Relaxed structures: B2O3

A uniaxial stress strained B2O3 along [0001]. Positive strain is tensile. The atoms and the rest of the lattice relaxed, so that the only stress is the imposed one.

B2O3 (P3121), -3% uniaxial strain along [0001], relaxed in r2SCAN (VASP):
{"group": "P3_121", "cell": {"a": 4.355, "c": 8.104}, "sites": [["B", "6c", 0.1583, 0.3938, 0.8916], ["O", "3a", 0, 0.8511, "2/3"], ["O", "6c", 0.1522, 0.5516, 0.4619]]}

B2O3 (P3121), -3% uniaxial strain along [0001], relaxed in PBEsol (VASP):
{"group": "P3_121", "cell": {"a": 4.355, "c": 8.09}, "sites": [["B", "6c", 0.1568, 0.3954, 0.8924], ["O", "3a", 0, 0.8514, "2/3"], ["O", "6c", 0.156, 0.5556, 0.4596]]}

B2O3 (P3121), -1.5% uniaxial strain along [0001], relaxed in r2SCAN (VASP):
{"group": "P3_121", "cell": {"a": 4.35, "c": 8.23}, "sites": [["B", "6c", 0.1615, 0.3951, 0.8916], ["O", "3a", 0, 0.8468, "2/3"], ["O", "6c", 0.1493, 0.5498, 0.4619]]}

B2O3 (P3121), -1.5% uniaxial strain along [0001], relaxed in PBEsol (VASP):
{"group": "P3_121", "cell": {"a": 4.353, "c": 8.215}, "sites": [["B", "6c", 0.1602, 0.3965, 0.8922], ["O", "3a", 0, 0.8471, "2/3"], ["O", "6c", 0.1526, 0.5534, 0.4599]]}

B2O3 (P3121), +1.5% uniaxial strain along [0001], relaxed in r2SCAN (VASP):
{"group": "P3_121", "cell": {"a": 4.343, "c": 8.48}, "sites": [["B", "6c", 0.1687, 0.3979, 0.8915], ["O", "3a", 0, 0.8374, "2/3"], ["O", "6c", 0.1424, 0.5458, 0.4619]]}

B2O3 (P3121), +1.5% uniaxial strain along [0001], relaxed in PBEsol (VASP):
{"group": "P3_121", "cell": {"a": 4.349, "c": 8.465}, "sites": [["B", "6c", 0.1677, 0.3991, 0.8919], ["O", "3a", 0, 0.8375, "2/3"], ["O", "6c", 0.145, 0.5486, 0.4602]]}

B2O3 (P3121), +3% uniaxial strain along [0001], relaxed in r2SCAN (VASP):
{"group": "P3_121", "cell": {"a": 4.341, "c": 8.606}, "sites": [["B", "6c", 0.1726, 0.3995, 0.8914], ["O", "3a", 0, 0.8322, "2/3"], ["O", "6c", 0.1387, 0.5434, 0.4619]]}

B2O3 (P3121), +3% uniaxial strain along [0001], relaxed in PBEsol (VASP):
{"group": "P3_121", "cell": {"a": 4.348, "c": 8.59}, "sites": [["B", "6c", 0.1717, 0.4005, 0.8917], ["O", "3a", 0, 0.8324, "2/3"], ["O", "6c", 0.1409, 0.5459, 0.4605]]}

B2O3 (P3121), +3% uniaxial strain along [0001], other dimensions held, relaxed in r2SCAN (VASP):
{"group": "P3_121", "cell": {"a": 4.347, "c": 8.606}, "sites": [["B", "6c", 0.1732, 0.3996, 0.8913], ["O", "3a", 0, 0.8319, "2/3"], ["O", "6c", 0.1376, 0.5427, 0.4621]]}

B2O3 (P3121), +3% uniaxial strain along [0001], other dimensions held, relaxed in PBEsol (VASP):
{"group": "P3_121", "cell": {"a": 4.351, "c": 8.59}, "sites": [["B", "6c", 0.172, 0.4005, 0.8917], ["O", "3a", 0, 0.8322, "2/3"], ["O", "6c", 0.1404, 0.5456, 0.4605]]}
